Crystal record: SrEuIr4Ge4 (Cmmm)

SrEuIr4Ge4 was built from SrIr2Ge2 (I4/mmm) by replacing 50% of the Sr by Ca in an ordered pattern, then replacing Ca by Eu.

How was it computed?
We optimised the atoms and lattice with plane-wave PBEsol in our DFT code, keeping the symmetry. We then ran LDA+U (VASP; U = 6 eV on Eu f) on the result. For comparison we relaxed it with the hybrid HSE06 (our DFT code).

Computing times, on virtual CPUs of a shared AMD EPYC server
Method | k-points | One run
PBEsol (our DFT code) | 6×5×6 | 86 s on 1 CPU
LDA+U (VASP) | 6×5×6 | not given
r2SCAN (our DFT code) | 6×5×6 | 82 s on 1 CPU
r2SCAN+SOC (VASP) | 6×5×6 | not given
HSE06 (our DFT code) | 6×5×6 | 91 s on 12 CPUs
HISS (our DFT code) | 6×5×6 | 1.7 min on 12 CPUs
One run is the wall time to compute the 10-atom cell from scratch, at fixed geometry with those k-points, plus any analysis of its bands, orbitals and charges, which differs between methods.

PBEsol: Without U the 4f levels lie too near the Fermi level. HSE06: An open 4f shell can settle in one of several states, which need not be the lowest. LDA+U: An open 4f shell can settle in one of several states. HSE06 tends to make a metal's bands too wide and its moments too large, so a GGA is often nearer to measurement. Bulk SrEuIr4Ge4 was computed with parallel spins. At its relaxed geometry under PBEsol, the lower of two antiparallel starts ends within 15 meV per magnetic atom, so the true order is left open.

Where are the atoms?
data_SrEuIr4Ge4
_symmetry_space_group_name_H-M 'Cmmm'
_symmetry_Int_Tables_number 65
_cell_length_a 5.88
_cell_length_b 10.536
_cell_length_c 5.881
_cell_angle_alpha 90
_cell_angle_beta 90
_cell_angle_gamma 90
loop_
_atom_site_label
_atom_site_fract_x
_atom_site_fract_y
_atom_site_fract_z
Ge1 0 0.1264 0.5
Ge2 0 0.3741 0
Eu1 0 0 0
Sr1 0 0.5 0.5
Ir1 0.25 0.25 0.2489

What does the calculation predict?
Method | Formation energy (eV/atom) | Spin moment per atom (μB) | Volume per atom (Å³) | Bulk modulus (GPa)
PBEsol | −0.695 | 0.69 | 18.22 | 124
HSE06 | −0.779 | 0.71 | 18.70 | 112
LDA+U | n/a | 0.70 | n/a | n/a

It has no band gap in PBEsol. It has none in HSE06 or HISS either.

What is known of its stability?
At 0 K, PBEsol finds no imaginary vibration at the zone centre.